Computed properties of BaScPt2Zn (I-4m2)

BaScPt2Zn was derived from SrScPt2Zn (I-4m2) by replacing Sr by Ba.

Method
r2SCAN: meta-GGA DFT, gave the structure
HSE06: hybrid DFT, relaxed for itself

Computing times, on virtual CPUs of a shared Intel Xeon server
Method | k-points | One run
r2SCAN | 9×9×9 | 2.9 min on 1 CPU
r2SCAN+SOC | 9×9×9 | 2.4 min on 2 CPUs
HISS | 7×7×7 | 2.4 min on 4 CPUs
HSE06 | 7×7×7 | 2 min on 4 CPUs
One run is the wall time to compute the 5-atom cell from scratch, at fixed geometry with those k-points, plus any analysis of its bands, orbitals and charges, which differs between methods.

The plasma energy is the unscreened one, from the bands' slopes on the Fermi surface, which was sampled on a fine grid of its own, and not on the k-mesh. It is not the plasmon's energy, which is shifted by transitions between bands. Among metals that have been measured, Drude fits to optical data mostly come within 10% of such values for simple and noble metals. They are up to about 40% lower for transition metals and their compounds, and lower still for strongly correlated ones. The mean over directions is a root mean square. Spin-orbit coupling can matter with Pt: in tests on metals with 5d elements, it lowered the plasma energy by 5% typically and 17% at most. The resistivity is only the part that phonons cause in a perfect, ordered crystal, by the Boltzmann equation with harmonic phonons and no thermal expansion. In tests, half of 74 compounds measured 1.1 to 2 times r2SCAN's value, or 1.2 to 2.1 times PBEsol's, in part from their defects. A quarter measured more, carbides often several times as much, and a few about a third less than was computed. Spin-orbit coupling is left out, and can matter with Pt: in tests with Ta, W, Re, Ir and Pt, leaving it out put the resistivity 4 to 36% low. The mean over directions is the inverse of the mean conductivity, and is near a polycrystal's value. HSE06 tends to make a metal's bands too wide and its moments too large, so a GGA is often nearer to measurement.

Properties
Formation energy (eV/atom): r2SCAN gives −0.918, HSE06 gives −0.918
Volume per atom (Å³): r2SCAN gives 22.28, HSE06 gives 22.52
Resistivity from phonons at 300 K (mean over directions), in μΩ cm: r2SCAN gives 32.8
Drude plasma energy (mean over directions), in eV: r2SCAN gives 3.37

It has no band gap in r2SCAN. It has none in HISS or HSE06 either.

Stability
At 0 K, r2SCAN finds no imaginary vibration in a supercell of 135 atoms.

Structure
The crystal is tetragonal (I-4m2). Its primitive cell in POSCAR format:
BaScPt2Zn
1.0
0 -4.3069 0
-4.3069 0 0
2.1535 -2.1535 -6.0058
Sc Zn Ba Pt
1 1 1 2
Direct
0.25 0.25 0.5
0.75 0.75 0.5
0 0 0
0.3827 0.6173 0.2346
0.6173 0.3827 0.7654